Relaxed structures: UPdSb2

In UPdSb2, every U atom was replaced by Sc, Y or La. Each began in the structure of UPdSb2, and the atoms and the lattice relaxed within its symmetry.

UPdSb2 (P4/nmm), spin-polarized, relaxed in PBEsol+D3(BJ) (our DFT code):
{"group": "P4/nmm", "origin": 2, "cell": {"a": 4.244, "c": 9.279}, "sites": [["Pd", "2b", 0.25, 0.75, 0.5], ["Sb", "2a", 0.25, 0.75, 0], ["Sb", "2c", 0.25, 0.25, 0.3151], ["U", "2c", 0.25, 0.25, 0.7474]]}

UPdSb2 (P4/nmm), spin-polarized, relaxed in HSE06 (our DFT code):
{"group": "P4/nmm", "origin": 2, "cell": {"a": 4.431, "c": 9.573}, "sites": [["Pd", "2b", 0.25, 0.75, 0.5], ["Sb", "2a", 0.25, 0.75, 0], ["Sb", "2c", 0.25, 0.25, 0.3319], ["U", "2c", 0.25, 0.25, 0.7434]]}

ScPdSb2 (P4/nmm), relaxed in PBEsol+D3(BJ) (our DFT code):
{"group": "P4/nmm", "origin": 2, "cell": {"a": 4.218, "c": 8.907}, "sites": [["Pd", "2b", 0.25, 0.75, 0.5], ["Sb", "2a", 0.25, 0.75, 0], ["Sb", "2c", 0.25, 0.25, 0.3164], ["Sc", "2c", 0.25, 0.25, 0.7473]]}

ScPdSb2 (P4/nmm), relaxed in r2SCAN (VASP):
{"group": "P4/nmm", "origin": 2, "cell": {"a": 4.327, "c": 9.246}, "sites": [["Pd", "2b", 0.25, 0.75, 0.5], ["Sb", "2a", 0.25, 0.75, 0], ["Sb", "2c", 0.25, 0.25, 0.328], ["Sc", "2c", 0.25, 0.25, 0.7499]]}

ScPdSb2 (P4/nmm), relaxed in HSE06 (our DFT code):
{"group": "P4/nmm", "origin": 2, "cell": {"a": 4.334, "c": 9.096}, "sites": [["Pd", "2b", 0.25, 0.75, 0.5], ["Sb", "2a", 0.25, 0.75, 0], ["Sb", "2c", 0.25, 0.25, 0.3267], ["Sc", "2c", 0.25, 0.25, 0.7463]]}

YPdSb2 (P4/nmm), relaxed in PBEsol+D3(BJ) (our DFT code):
{"group": "P4/nmm", "origin": 2, "cell": {"a": 4.306, "c": 9.281}, "sites": [["Pd", "2b", 0.25, 0.75, 0.5], ["Sb", "2a", 0.25, 0.75, 0], ["Sb", "2c", 0.25, 0.25, 0.3285], ["Y", "2c", 0.25, 0.25, 0.7467]]}

YPdSb2 (P4/nmm), relaxed in r2SCAN (VASP):
{"group": "P4/nmm", "origin": 2, "cell": {"a": 4.434, "c": 9.603}, "sites": [["Pd", "2b", 0.25, 0.75, 0.5], ["Sb", "2a", 0.25, 0.75, 0], ["Sb", "2c", 0.25, 0.25, 0.3421], ["Y", "2c", 0.25, 0.25, 0.7479]]}

YPdSb2 (P4/nmm), relaxed in HSE06 (our DFT code):
{"group": "P4/nmm", "origin": 2, "cell": {"a": 4.426, "c": 9.521}, "sites": [["Pd", "2b", 0.25, 0.75, 0.5], ["Sb", "2a", 0.25, 0.75, 0], ["Sb", "2c", 0.25, 0.25, 0.3415], ["Y", "2c", 0.25, 0.25, 0.7463]]}

LaPdSb2 (P4/nmm), relaxed in PBEsol+D3(BJ) (our DFT code):
{"group": "P4/nmm", "origin": 2, "cell": {"a": 4.406, "c": 9.718}, "sites": [["La", "2c", 0.25, 0.25, 0.7472], ["Pd", "2b", 0.25, 0.75, 0.5], ["Sb", "2a", 0.25, 0.75, 0], ["Sb", "2c", 0.25, 0.25, 0.3438]]}

LaPdSb2 (P4/nmm), relaxed in HSE06 (our DFT code):
{"group": "P4/nmm", "origin": 2, "cell": {"a": 4.512, "c": 10.088}, "sites": [["La", "2c", 0.25, 0.25, 0.7483], ["Pd", "2b", 0.25, 0.75, 0.5], ["Sb", "2a", 0.25, 0.75, 0], ["Sb", "2c", 0.25, 0.25, 0.3573]]}

LaPdSb2 (P4/nmm), held on the lattice of UPdSb2, relaxed in PBEsol (our DFT code):
{"group": "P4/nmm", "origin": 2, "cell": {"a": 4.304, "c": 9.435}, "sites": [["La", "2c", 0.25, 0.25, 0.7479], ["Pd", "2b", 0.25, 0.75, 0.5], ["Sb", "2a", 0.25, 0.75, 0], ["Sb", "2c", 0.25, 0.25, 0.3327]]}

LaPdSb2 (P4/nmm), held on the lattice of UPdSb2, relaxed in PBEsol+D3(BJ) (our DFT code):
{"group": "P4/nmm", "origin": 2, "cell": {"a": 4.244, "c": 9.279}, "sites": [["La", "2c", 0.25, 0.25, 0.7482], ["Pd", "2b", 0.25, 0.75, 0.5], ["Sb", "2a", 0.25, 0.75, 0], ["Sb", "2c", 0.25, 0.25, 0.3268]]}

LaPdSb2 (P4/nmm), held on the lattice of UPdSb2, relaxed in r2SCAN (VASP):
{"group": "P4/nmm", "origin": 2, "cell": {"a": 4.382, "c": 9.701}, "sites": [["La", "2c", 0.25, 0.25, 0.7496], ["Pd", "2b", 0.25, 0.75, 0.5], ["Sb", "2a", 0.25, 0.75, 0], ["Sb", "2c", 0.25, 0.25, 0.344]]}

LaPdSb2 (P4/nmm), held on the lattice of UPdSb2, relaxed in HSE06 (our DFT code):
{"group": "P4/nmm", "origin": 2, "cell": {"a": 4.431, "c": 9.574}, "sites": [["La", "2c", 0.25, 0.25, 0.7475], ["Pd", "2b", 0.25, 0.75, 0.5], ["Sb", "2a", 0.25, 0.75, 0], ["Sb", "2c", 0.25, 0.25, 0.3461]]}
